Relaxed structures: InYZn

In InYZn, every Zn atom was replaced by Al or Ga. Each began in the structure of InYZn, and the atoms and the lattice relaxed within its symmetry.

InYAl (P-62m), relaxed in PBEsol (VASP):
{"group": "P-62m", "cell": {"a": 7.451, "c": 4.254}, "sites": [["Al", "1a", 0, 0, 0], ["Al", "2d", "1/3", "2/3", 0.5], ["In", "3g", 0, 0.2621, 0.5], ["Y", "3f", 0, 0.602, 0]]}

InYGa (P-62m), relaxed in PBEsol (VASP):
{"group": "P-62m", "cell": {"a": 7.37, "c": 4.252}, "sites": [["Ga", "1a", 0, 0, 0], ["Ga", "2d", "1/3", "2/3", 0.5], ["In", "3g", 0, 0.2623, 0.5], ["Y", "3f", 0, 0.6048, 0]]}

InYAl (P-62m), held on the lattice of InYZn, relaxed in r2SCAN (VASP):
{"group": "P-62m", "cell": {"a": 7.24, "c": 4.398}, "sites": [["Al", "1a", 0, 0, 0], ["Al", "2d", "1/3", "2/3", 0.5], ["In", "3g", 0, 0.257, 0.5], ["Y", "3f", 0, 0.594, 0]]}

InYAl (P-62m), held on the lattice of InYZn, relaxed in PBEsol (VASP):
{"group": "P-62m", "cell": {"a": 7.202, "c": 4.307}, "sites": [["Al", "1a", 0, 0, 0], ["Al", "2d", "1/3", "2/3", 0.5], ["In", "3g", 0, 0.2579, 0.5], ["Y", "3f", 0, 0.5954, 0]]}
